Relaxed structures: BaCuBi

Films of BaCuBi were cut with (100) or (110) faces. Each has the bulk's composition, and bare surfaces. The in-plane lattice was held at the bulk's, and all atoms relaxed.

BaCuBi (I41md), relaxed in PBEsol:
{"group": "I4_1md", "cell": {"a": 4.697, "c": 16.055}, "sites": [["Ba", "4a", 0, 0, 0.9999], ["Bi", "4a", 0, 0, 0.4182], ["Cu", "4a", 0, 0, 0.586]]}

The (100) surface of BaCuBi (I41md), 9.4 Å film, relaxed in r2SCAN:
24
Lattice="16.2468 0 0 0 4.7666 0 0 0 20.0451" pbc="T T F"
Bi 2.848 0 6.245
Ba 12.611 0 6.237
Bi 15.112 2.383 6.317
Cu 1.568 2.383 6.524
Ba 7.566 2.383 6.814
Cu 5.173 0 7.197
Bi 10.794 2.383 8.3
Cu 13.586 2.383 8.467
Ba 0.165 0 8.595
Cu 9.485 0 8.575
Ba 3.905 2.383 9.111
Bi 6.811 0 9.196
Bi 14.934 2.383 10.849
Ba 12.029 0 10.935
Cu 1.362 2.383 11.47
Ba 8.288 2.383 11.45
Cu 5.463 0 11.578
Bi 2.671 0 11.745
Cu 13.296 2.383 12.848
Ba 15.69 0 13.231
Cu 9.692 0 13.521
Bi 6.989 0 13.728
Ba 4.487 2.383 13.808
Bi 10.971 2.383 13.8

The (100) surface of BaCuBi (I41md), 9.4 Å film, relaxed in PBEsol:
24
Lattice="16.0552 0 0 0 4.6966 0 0 0 20.0451" pbc="T T F"
Bi 2.802 0 6.251
Ba 12.426 0 6.326
Bi 14.938 2.348 6.323
Cu 1.533 2.348 6.574
Ba 7.505 2.348 6.858
Cu 5.125 0 7.208
Bi 10.675 2.348 8.356
Cu 13.428 2.348 8.477
Ba 0.169 0 8.622
Cu 9.369 0 8.595
Ba 3.867 2.348 9.104
Bi 6.73 0 9.223
Bi 14.757 2.348 10.822
Ba 11.895 0 10.941
Ba 8.196 2.348 11.423
Cu 1.342 2.348 11.45
Cu 5.4 0 11.568
Bi 2.647 0 11.689
Cu 13.152 2.348 12.837
Ba 15.532 0 13.188
Cu 9.56 0 13.471
Bi 6.911 0 13.722
Ba 4.399 2.348 13.719
Bi 10.83 2.348 13.794

The (110) surface of BaCuBi (I41md), 10.0 Å film, relaxed in r2SCAN:
18
Lattice="6.7409 0 0 -3.3705 8.1234 0 0 0 21.3027" pbc="T T F"
Bi 3.16 6.776 6.332
Ba -0.141 8.043 6.52
Cu 0.223 1.121 6.934
Bi 1.857 2.862 7.978
Ba -1.594 4.124 8.087
Cu 1.681 5.573 8.169
Cu 3.31 1.429 9.767
Ba 6.712 0.002 9.889
Bi -0.041 6.825 9.878
Bi 5.014 2.763 11.424
Ba 1.657 4.064 11.414
Cu -1.746 5.491 11.536
Cu -0.004 1.511 13.134
Ba 3.462 0.062 13.216
Bi 3.542 6.924 13.325
Cu 1.908 5.183 14.368
Ba 4.915 3.981 14.783
Bi 1.475 2.714 14.97

The (110) surface of BaCuBi (I41md), 10.0 Å film, relaxed in PBEsol:
18
Lattice="6.6419 0 0 -3.321 8.0276 0 0 0 21.3027" pbc="T T F"
Bi 3.122 6.667 6.387
Ba -0.136 7.954 6.601
Cu 0.199 1.105 6.979
Bi 1.833 2.843 7.996
Ba -1.558 4.072 8.115
Cu 1.649 5.513 8.223
Cu 3.256 1.417 9.765
Ba 6.618 0.003 9.898
Bi -0.04 6.749 9.907
Bi 4.942 2.735 11.395
Ba 1.636 4.016 11.404
Cu -1.725 5.43 11.538
Cu -0.011 1.499 13.08
Ba 3.424 0.059 13.188
Bi 3.494 6.856 13.307
Cu 1.859 5.119 14.323
Ba 4.845 3.94 14.701
Bi 1.462 2.653 14.915
